Relaxed structures: KInCl3

The amount of Pb in KInCl3 was varied, by putting it in place of one In atom (site 2 of 2) in cells of 40 and 20 atoms. In each cell the atoms and the lattice relaxed.

KInCl3 (R-3), relaxed in SOGGA (VASP):
{"group": "R-3", "cell": {"a": 7.686, "c": 17.72}, "sites": [["Cl", "18f", 0.0457, 0.7584, 0.083], ["In", "3a", 0, 0, 0], ["In", "3b", 0, 0, 0.5], ["K", "6c", 0, 0, 0.2263]]}

KInCl3 (R-3), relaxed in r2SCAN+rVV10 (our DFT code):
{"group": "R-3", "cell": {"a": 7.769, "c": 17.327}, "sites": [["Cl", "18f", 0.0395, 0.7557, 0.0841], ["In", "3a", 0, 0, 0], ["In", "3b", 0, 0, 0.5], ["K", "6c", 0, 0, 0.2325]]}

KInCl3 (R-3), relaxed in SCAN0 (VASP):
{"group": "R-3", "cell": {"a": 7.788, "c": 17.635}, "sites": [["Cl", "18f", 0.0359, 0.7567, 0.0831], ["In", "3a", 0, 0, 0], ["In", "3b", 0, 0, 0.5], ["K", "6c", 0, 0, 0.2273]]}

KInCl3 (R-3), relaxed in vdW-DF-C09 (SIESTA):
{"group": "R-3", "cell": {"a": 7.787, "c": 16.981}, "sites": [["Cl", "18f", 0.0395, 0.7531, 0.086], ["In", "3a", 0, 0, 0], ["In", "3b", 0, 0, 0.5], ["K", "6c", 0, 0, 0.2374]]}

Pb substituting for In (site 2 of 2) in KInCl3 (R-3), 12.5% Pb, relaxed in r2SCAN (our DFT code):
{"group": "R-3", "cell": {"a": 15.478, "c": 18.047}, "sites": [["Cl", "18f", 0.019, 0.8772, 0.9179], ["Cl", "18f", 0.0222, 0.3101, 0.2508], ["Cl", "18f", 0.0235, 0.8073, 0.2485], ["Cl", "18f", 0.0421, 0.1774, 0.4159], ["In", "3a", 0, 0, 0], ["In", "9d", 0, 0.5, 0.5], ["In", "9e", 0, 0.5, 0], ["K", "6c", 0, 0, 0.2243], ["K", "18f", 0.0005, 0.5001, 0.2262], ["Pb", "3b", 0, 0, 0.5]]}

Pb substituting for In (site 2 of 2) in KInCl3 (R-3), 12.5% Pb, relaxed in PBEsol (our DFT code):
{"group": "R-3", "cell": {"a": 15.28, "c": 18.073}, "sites": [["Cl", "18f", 0.0203, 0.3068, 0.2501], ["Cl", "18f", 0.0205, 0.805, 0.2493], ["Cl", "18f", 0.0218, 0.8778, 0.9177], ["Cl", "18f", 0.0418, 0.1775, 0.417], ["In", "3a", 0, 0, 0], ["In", "9d", 0, 0.5, 0.5], ["In", "9e", 0, 0.5, 0], ["K", "6c", 0, 0, 0.222], ["K", "18f", 0.0007, 0.5016, 0.7759], ["Pb", "3b", 0, 0, 0.5]]}

Pb substituting for In (site 2 of 2) in KInCl3 (R-3), 12.5% Pb, relaxed in SOGGA (VASP):
{"group": "R-3", "cell": {"a": 15.254, "c": 17.983}, "sites": [["Cl", "18f", 0.0199, 0.3058, 0.25], ["Cl", "18f", 0.0202, 0.804, 0.2492], ["Cl", "18f", 0.0231, 0.8786, 0.9176], ["Cl", "18f", 0.0427, 0.1775, 0.417], ["In", "3a", 0, 0, 0], ["In", "9d", 0, 0.5, 0.5], ["In", "9e", 0, 0.5, 0], ["K", "6c", 0, 0, 0.223], ["K", "18f", 0.0008, 0.5016, 0.7746], ["Pb", "3b", 0, 0, 0.5]]}

Pb substituting for In (site 2 of 2) in KInCl3 (R-3), 12.5% Pb, relaxed in r2SCAN+rVV10 (our DFT code):
{"group": "R-3", "cell": {"a": 15.422, "c": 17.633}, "sites": [["Cl", "18f", 0.0202, 0.8774, 0.9168], ["Cl", "18f", 0.0215, 0.3769, 0.9166], ["Cl", "18f", 0.024, 0.8082, 0.2466], ["Cl", "18f", 0.0407, 0.1766, 0.4152], ["In", "3a", 0, 0, 0], ["In", "9d", 0, 0.5, 0.5], ["In", "9e", 0, 0.5, 0], ["K", "6c", 0, 0, 0.2289], ["K", "18f", 0.0001, 0.4991, 0.7693], ["Pb", "3b", 0, 0, 0.5]]}

Pb substituting for In (site 2 of 2) in KInCl3 (R-3), 12.5% Pb, relaxed in HSE06 (our DFT code):
{"group": "R-3", "cell": {"a": 15.527, "c": 18.377}, "sites": [["Cl", "18f", 0.0161, 0.8763, 0.9193], ["Cl", "18f", 0.0221, 0.3782, 0.9196], ["Cl", "18f", 0.0257, 0.8087, 0.2491], ["Cl", "18f", 0.0432, 0.178, 0.4164], ["In", "3a", 0, 0, 0], ["In", "9d", 0, 0.5, 0.5], ["In", "9e", 0, 0.5, 0], ["K", "6c", 0, 0, 0.2206], ["K", "18f", 0.0016, 0.5007, 0.2233], ["Pb", "3b", 0, 0, 0.5]]}

Pb substituting for In (site 2 of 2) in KInCl3 (R-3), 12.5% Pb, relaxed in vdW-DF-C09 (SIESTA):
{"group": "R-3", "cell": {"a": 15.468, "c": 17.329}, "sites": [["Cl", "18f", 0.021, 0.8075, 0.2462], ["Cl", "18f", 0.0211, 0.8767, 0.9151], ["Cl", "18f", 0.0217, 0.3113, 0.2466], ["Cl", "18f", 0.0366, 0.1753, 0.4155], ["In", "3a", 0, 0, 0], ["In", "9d", 0, 0.5, 0.5], ["In", "9e", 0, 0.5, 0], ["K", "6c", 0, 0, 0.2331], ["K", "18f", 0.0014, 0.5015, 0.7658], ["Pb", "3b", 0, 0, 0.5]]}

Pb substituting for In (site 2 of 2) in KInCl3 (R-3), 25% Pb, spin-polarized, relaxed in r2SCAN (our DFT code) (doubtful):
20
Lattice="3.8946 -6.7457 0 3.8946 6.7457 0 -3.8946 -2.2486 11.8902" pbc="T T T"
In 3.879 -6.739 0.035
Cl 2.988 -4.898 1.563
Cl 2.025 -0.142 1.563
Cl 2.731 5.06 1.563
K 3.879 2.255 2.131
Pb 3.879 -2.242 2.808
K -0.015 0.007 4.324
Cl 1.654 -2.727 4.368
Cl 4.571 -0.072 4.368
Cl 1.517 2.82 4.368
In -0.015 -4.49 5.973
Cl 2.138 -4.946 7.397
Cl -0.698 -2.397 7.397
Cl 2.408 0.618 7.397
K 3.879 -2.242 7.73
In -0.015 0.007 9.091
K -0.015 -4.49 9.798
Cl 1.122 -7.28 10.475
Cl 1.832 -2.111 10.475
Cl 0.895 2.665 10.475

Pb substituting for In (site 2 of 2) in KInCl3 (R-3), 25% Pb, spin-polarized, relaxed in PBEsol (our DFT code):
20
Lattice="3.8198 -6.6161 0 3.8198 6.6161 0 -3.8198 -2.2054 12.1735" pbc="T T T"
In 3.805 -6.609 0.036
Cl 3.007 -4.734 1.579
Cl 2.008 -0.24 1.579
Cl 2.58 4.994 1.579
K 3.805 2.212 2.056
Pb 3.805 -2.199 2.967
K -0.015 0.007 4.225
Cl 1.519 -2.753 4.407
Cl 4.468 0.058 4.407
Cl 1.607 2.715 4.407
In -0.015 -4.404 6.122
Cl 2.134 -4.838 7.637
Cl -0.714 -2.326 7.637
Cl 2.354 0.567 7.637
K 3.805 -2.199 8.2
In -0.015 0.007 9.161
K -0.015 -4.404 10.009
Cl 1.212 -7.157 10.785
Cl 1.756 -1.964 10.785
Cl 0.806 2.526 10.785

Pb substituting for In (site 2 of 2) in KInCl3 (R-3), 25% Pb, spin-polarized, relaxed in SOGGA (VASP):
20
Lattice="3.8157 -6.6089 0 3.8157 6.6089 0 -3.8157 -2.203 12.0899" pbc="T T T"
In 3.801 -6.602 0.038
Cl 3.01 -4.732 1.576
Cl 2 -0.244 1.576
Cl 2.576 4.996 1.576
K 3.801 2.21 2.022
Pb 3.801 -2.196 2.939
K -0.015 0.007 4.244
Cl 1.528 -2.759 4.383
Cl 4.45 0.053 4.383
Cl 1.609 2.726 4.383
In -0.015 -4.399 6.071
Cl 2.129 -4.853 7.576
Cl -0.695 -2.316 7.576
Cl 2.336 0.58 7.576
K 3.801 -2.196 8.113
In -0.015 0.007 9.103
K -0.015 -4.399 9.945
Cl 1.216 -7.156 10.707
Cl 1.757 -1.955 10.707
Cl 0.798 2.522 10.707

Pb substituting for In (site 2 of 2) in KInCl3 (R-3), 25% Pb, spin-polarized, relaxed in r2SCAN+rVV10 (our DFT code):
20
Lattice="3.8889 -6.7358 0 3.8889 6.7358 0 -3.8889 -2.2453 11.3966" pbc="T T T"
In 3.874 -6.729 0.029
Cl 2.939 -4.923 1.553
Cl 2.016 -0.086 1.553
Cl 2.777 5.03 1.553
K 3.874 2.252 2.018
Pb 3.874 -2.238 2.596
Cl 1.706 -2.68 4.231
Cl 4.575 -0.141 4.231
Cl 1.451 2.841 4.231
K -0.015 0.007 4.383
In 3.874 2.252 5.689
Cl 2.152 -4.996 7.072
Cl -0.656 -2.351 7.072
K 3.874 -2.238 7.131
Cl 2.347 0.631 7.072
In -0.015 0.007 8.816
K -0.015 -4.484 9.408
Cl 1.074 -7.246 9.987
Cl 1.832 -2.159 9.987
Cl 0.937 2.69 9.987

Pb substituting for In (site 2 of 2) in KInCl3 (R-3), 25% Pb, spin-polarized, relaxed in vdW-DF-C09 (SIESTA):
20
Lattice="3.8836 -6.7266 0 3.8836 6.7266 0 -3.8836 -2.2422 11.3061" pbc="T T T"
In 3.868 -6.72 0.045
Cl 2.941 -4.908 1.605
Cl 2.017 -0.096 1.605
Cl 2.763 5.025 1.605
K 3.868 2.249 1.836
Pb 3.868 -2.235 2.542
Cl 1.657 -2.692 4.171
Cl 4.578 -0.092 4.171
Cl 1.486 2.805 4.171
K -0.015 0.007 4.419
In 3.868 2.249 5.608
Cl 2.227 -4.994 7.036
Cl -0.689 -2.277 7.036
Cl 2.299 0.565 7.036
K 3.868 -2.235 7.058
In -0.015 0.007 8.713
K -0.015 -4.478 9.275
Cl 1.11 -7.21 9.935
Cl 1.788 -2.137 9.935
Cl 0.939 2.641 9.935
